Relaxed structures: Sc3Ru2Al

Films of Sc3Ru2Al with (101) faces were cut to different thicknesses. Each has the bulk's composition, and bare surfaces. Indices refer to the conventional cell of the ordered crystal (P4/mmm). On the cubic axes of the simpler crystal in which Al and Ru aren't told apart, (101) is of the type {310}. The in-plane lattice was held at the bulk's, and all atoms relaxed.

The (101) surface of Sc3Ru2Al (P4/mmm), 6.1 Å film, relaxed in r2SCAN:
12
Lattice="10.3347 0 0 0 3.2636 0 0 0 18.1198" pbc="T T F"
Sc 6.36 0 6.586
Ru 1.237 1.632 6.937
Al 3.81 1.632 6.989
Sc 9.505 0 7.614
Ru 7.322 1.632 8.353
Sc 2.039 0 8.724
Sc 5.224 0 9.396
Ru 10.275 1.632 9.767
Sc 8.092 0 10.505
Al 3.453 1.632 11.131
Ru 6.026 1.632 11.182
Sc 0.902 0 11.534

The (101) surface of Sc3Ru2Al (P4/mmm), 6.1 Å film, relaxed in PBEsol:
12
Lattice="10.2687 0 0 0 3.2324 0 0 0 18.1198" pbc="T T F"
Sc 6.345 0 6.601
Ru 1.224 1.616 6.993
Al 3.776 1.616 6.996
Sc 9.45 0 7.612
Ru 7.285 1.616 8.362
Sc 2.03 0 8.758
Sc 5.187 0 9.362
Ru 10.2 1.616 9.758
Sc 8.035 0 10.508
Al 3.44 1.616 11.124
Ru 5.992 1.616 11.127
Sc 0.871 0 11.519

The (101) surface of Sc3Ru2Al (P4/mmm), 6.1 Å film, relaxed in r2SCAN+SOC:
12
Lattice="10.3299 0 0 0 3.2646 0 0 0 18.1198" pbc="T T F"
Sc 6.352 0 6.585
Ru 1.237 1.632 6.934
Al 3.807 1.632 6.985
Sc 9.498 0 7.613
Ru 7.318 1.632 8.354
Sc 2.037 0 8.723
Sc 5.222 0 9.397
Ru 10.271 1.632 9.766
Sc 8.091 0 10.506
Al 3.452 1.632 11.135
Ru 6.022 1.632 11.186
Sc 0.907 0 11.535

The (101) surface of Sc3Ru2Al (P4/mmm), 9.2 Å film, relaxed in r2SCAN:
18
Lattice="10.3347 0 0 0 3.2636 0 0 0 21.1879" pbc="T T F"
Sc 6.331 0 6.652
Ru 1.223 1.632 6.74
Al 3.837 1.632 7.036
Sc 9.465 0 7.591
Ru 7.34 1.632 8.434
Sc 1.967 0 8.543
Sc 5.347 0 9.513
Ru 0.06 1.632 9.659
Sc 8.287 0 10.594
Al 3.119 1.632 10.594
Ru 6.178 1.632 11.529
Sc 0.891 0 11.675
Sc 4.272 0 12.645
Ru 9.233 1.632 12.754
Sc 7.108 0 13.597
Al 2.401 1.632 14.151
Ru 5.016 1.632 14.448
Sc 10.243 0 14.536

The (101) surface of Sc3Ru2Al (P4/mmm), 9.2 Å film, relaxed in PBEsol:
18
Lattice="10.2687 0 0 0 3.2324 0 0 0 21.1879" pbc="T T F"
Sc 6.306 0 6.696
Ru 1.198 1.616 6.802
Al 3.811 1.616 7.048
Sc 9.417 0 7.599
Ru 7.3 1.616 8.464
Sc 1.965 0 8.573
Sc 5.308 0 9.528
Ru 0.053 1.616 9.67
Sc 8.234 0 10.594
Al 3.099 1.616 10.594
Ru 6.146 1.616 11.518
Sc 0.891 0 11.66
Sc 4.234 0 12.615
Ru 9.168 1.616 12.724
Sc 7.05 0 13.589
Al 2.388 1.616 14.14
Ru 5.001 1.616 14.386
Sc 10.161 0 14.492

The (101) surface of Sc3Ru2Al (P4/mmm), 9.2 Å film, relaxed in r2SCAN+SOC:
18
Lattice="10.3299 0 0 0 3.2646 0 0 0 21.1879" pbc="T T F"
Sc 6.328 0 6.652
Ru 1.221 1.632 6.742
Al 3.839 1.632 7.042
Sc 9.462 0 7.59
Ru 7.336 1.632 8.435
Sc 1.968 0 8.544
Sc 5.343 0 9.514
Ru 0.061 1.632 9.659
Sc 8.283 0 10.594
Al 3.118 1.632 10.594
Ru 6.175 1.632 11.529
Sc 0.893 0 11.674
Sc 4.268 0 12.644
Ru 9.23 1.632 12.753
Sc 7.103 0 13.597
Al 2.397 1.632 14.146
Ru 5.014 1.632 14.446
Sc 10.238 0 14.536

The (101) surface of Sc3Ru2Al (P4/mmm), 12.3 Å film, relaxed in r2SCAN:
24
Lattice="10.3347 0 0 0 3.2636 0 0 0 24.2559" pbc="T T F"
Sc 6.311 0 6.63
Ru 1.252 1.632 6.732
Al 3.847 1.632 6.948
Sc 9.471 0 7.552
Ru 7.309 1.632 8.417
Sc 2.013 0 8.543
Sc 5.301 0 9.53
Ru 10.332 1.632 9.557
Sc 8.244 0 10.574
Al 3.114 1.632 10.749
Sc 0.804 0 11.531
Ru 6.21 1.632 11.571
Sc 4.41 0 12.725
Ru 9.339 1.632 12.685
Al 2.1 1.632 13.507
Sc 7.305 0 13.682
Sc 10.248 0 14.726
Ru 5.218 1.632 14.699
Sc 3.201 0 15.713
Ru 8.24 1.632 15.839
Sc 6.078 0 16.704
Al 1.368 1.632 17.308
Ru 3.962 1.632 17.524
Sc 9.238 0 17.625

The (101) surface of Sc3Ru2Al (P4/mmm), 12.3 Å film, relaxed in PBEsol:
24
Lattice="10.2687 0 0 0 3.2324 0 0 0 24.2559" pbc="T T F"
Sc 6.29 0 6.69
Ru 1.233 1.616 6.801
Al 3.823 1.616 6.99
Sc 9.421 0 7.572
Ru 7.27 1.616 8.462
Sc 2.006 0 8.587
Sc 5.266 0 9.556
Ru 10.256 1.616 9.578
Sc 8.195 0 10.588
Al 3.105 1.616 10.757
Sc 0.804 0 11.532
Ru 6.171 1.616 11.575
Sc 4.377 0 12.724
Ru 9.279 1.616 12.681
Al 2.076 1.616 13.499
Sc 7.255 0 13.668
Sc 10.184 0 14.7
Ru 5.194 1.616 14.678
Sc 3.175 0 15.669
Ru 8.18 1.616 15.794
Sc 6.029 0 16.684
Al 1.358 1.616 17.265
Ru 3.949 1.616 17.455
Sc 9.16 0 17.566

The (101) surface of Sc3Ru2Al (P4/mmm), 12.3 Å film, relaxed in r2SCAN+SOC:
24
Lattice="10.3299 0 0 0 3.2646 0 0 0 24.2559" pbc="T T F"
Sc 6.308 0 6.632
Ru 1.25 1.632 6.732
Al 3.847 1.632 6.957
Sc 9.466 0 7.554
Ru 7.305 1.632 8.419
Sc 2.012 0 8.543
Sc 5.298 0 9.53
Ru 10.329 1.632 9.56
Sc 8.241 0 10.573
Al 3.111 1.632 10.747
Sc 0.805 0 11.533
Ru 6.208 1.632 11.57
Sc 4.407 0 12.723
Ru 9.334 1.632 12.686
Al 2.101 1.632 13.509
Sc 7.301 0 13.683
Sc 10.244 0 14.726
Ru 5.213 1.632 14.696
Sc 3.2 0 15.713
Ru 8.237 1.632 15.837
Sc 6.076 0 16.702
Al 1.365 1.632 17.299
Ru 3.962 1.632 17.524
Sc 9.234 0 17.624
